Crystal record: Ta3W2C5 (C2/m)

The starting structure is that of TaC (Fm-3m), with 2/5 of the Ta replaced by W in one ordered arrangement.

We optimised the atoms and lattice with plane-wave PBEsol in GPAW, keeping the symmetry. For comparison we relaxed it with the machine-learned potential PET-OMat-S.

Computing times, on virtual CPUs of a shared server
Method | k-points | One run
PBEsol (GPAW) | 10×10×10 | 6.5 min on 8 CPUs
PET-OMat-S | n/a | under 1 s on 1 CPU
One run is the wall time to compute the 10-atom cell from scratch, at fixed geometry with those k-points, plus any analysis of its bands, orbitals and charges, which differs between methods.

A machine-learned potential finds that this structure, once disturbed, distorts and gains at least 8 meV per atom. The density of states is a broadened average over interpolated bands, and can be 20% or more from the value at the Fermi level itself. The formation energy's elemental references include diamond-cubic C.

data_Ta3W2C5
_symmetry_space_group_name_H-M 'C2/m'
_symmetry_Int_Tables_number 12
_cell_length_a 10.34
_cell_length_b 3.109
_cell_length_c 7.619
_cell_angle_alpha 90
_cell_angle_beta 119.38
_cell_angle_gamma 90
loop_
_atom_site_label
_atom_site_fract_x
_atom_site_fract_y
_atom_site_fract_z
C1 0 0.5 0.5
C2 0.2986 0 0.7012
C3 0.1005 0 0.8994
Ta1 0.1004 0 0.4038
Ta2 0 0.5 0
W1 0.2967 0 0.1928

Method | Formation energy (eV/atom) | Volume per atom (Å³) | Bulk modulus (GPa) | Density of states at E_F (states/eV per atom)
PBEsol | −0.335 | 10.67 | n/a | 0.38
PET-OMat-S | −0.276 | 10.94 | 323 | n/a

It has no band gap in PBEsol, and the states at the Fermi level are mainly W d and Ta d.

A sample of this composition has been made, with a cell that fits Fm-3m (Demirskyi et al., 2023).

At 0 K, PET-OMat-S finds it unstable, with imaginary vibration at the zone centre (down to 31i cm⁻¹).